Relaxed structures: EuTiO3

Biaxial strain was applied to EuTiO3 in the (001) plane. Positive strain is tensile. Indices refer to the conventional cell of the ordered crystal (Pm-3m). The atoms and the rest of the lattice relaxed, so that the only stress is the imposed one.

EuTiO3 (Pm-3m), +0.5% biaxial strain in the (001) plane, spin-polarized, relaxed in PBEsol (VASP):
{"group": "P4/mmm", "cell": {"a": 3.898, "c": 3.867}, "sites": [["Eu", "1a", 0, 0, 0], ["O", "1c", 0.5, 0.5, 0], ["O", "2e", 0, 0.5, 0.5], ["Ti", "1d", 0.5, 0.5, 0.5]]}

EuTiO3 (Pm-3m), +1% biaxial strain in the (001) plane, spin-polarized, relaxed in PBEsol (VASP):
{"group": "P4/mmm", "cell": {"a": 3.918, "c": 3.856}, "sites": [["Eu", "1a", 0, 0, 0], ["O", "1c", 0.5, 0.5, 0], ["O", "2e", 0, 0.5, 0.5], ["Ti", "1d", 0.5, 0.5, 0.5]]}

EuTiO3 (Pm-3m), +1.5% biaxial strain in the (001) plane, spin-polarized, relaxed in PBEsol (VASP):
{"group": "P4/mmm", "cell": {"a": 3.937, "c": 3.846}, "sites": [["Eu", "1a", 0, 0, 0], ["O", "1c", 0.5, 0.5, 0], ["O", "2e", 0, 0.5, 0.5], ["Ti", "1d", 0.5, 0.5, 0.5]]}

EuTiO3 (Pm-3m), +1.5% biaxial strain in the (001) plane, other dimensions held, spin-polarized, relaxed in PBEsol (VASP):
{"group": "P4/mmm", "cell": {"a": 3.937, "c": 3.879}, "sites": [["Eu", "1a", 0, 0, 0], ["O", "1c", 0.5, 0.5, 0], ["O", "2e", 0, 0.5, 0.5], ["Ti", "1d", 0.5, 0.5, 0.5]]}
